Relaxed structures: K2PdS2

In K2PdS2, a fraction x of the Pd atoms was replaced by Pt. Every composition used one cell of 10 atoms with 2 of these sites, and the atoms and the lattice relaxed.

K2PdS2 (Cmc21), relaxed in N12 (VASP):
{"group": "Cmc2_1", "cell": {"a": 3.62, "b": 11.481, "c": 11.776}, "sites": [["K", "4a", 0, 0.077, 0.9938], ["K", "4a", 0, 0.3291, 0.7883], ["Pd", "4a", 0, 0.3715, 0.1261], ["S", "4a", 0, 0.0521, 0.7305], ["S", "4a", 0, 0.2034, 0.5206]]}

K4PdPtS4 (Cm), relaxed in N12 (VASP):
{"group": "Cm", "cell": {"a": 11.493, "b": 3.615, "c": 11.781, "beta": 90.22}, "sites": [["K", "2a", 0.0766, 0, 0.9945], ["K", "2a", 0.1714, 0.5, 0.2871], ["K", "2a", 0.3299, 0, 0.7882], ["K", "2a", 0.4229, 0.5, 0.4944], ["Pd", "2a", 0.1288, 0.5, 0.6263], ["Pt", "2a", 0.3711, 0, 0.1256], ["S", "2a", 0.0527, 0, 0.7308], ["S", "2a", 0.2034, 0, 0.5208], ["S", "2a", 0.297, 0.5, 0.0206], ["S", "2a", 0.4462, 0.5, 0.2302]]}

K2PtS2 (Cmc21), relaxed in N12 (VASP):
{"group": "Cmc2_1", "cell": {"a": 3.611, "b": 11.504, "c": 11.785}, "sites": [["K", "4a", 0, 0.0766, 0.9953], ["K", "4a", 0, 0.3294, 0.7868], ["Pt", "4a", 0, 0.3707, 0.1258], ["S", "4a", 0, 0.0547, 0.7306], ["S", "4a", 0, 0.203, 0.5207]]}
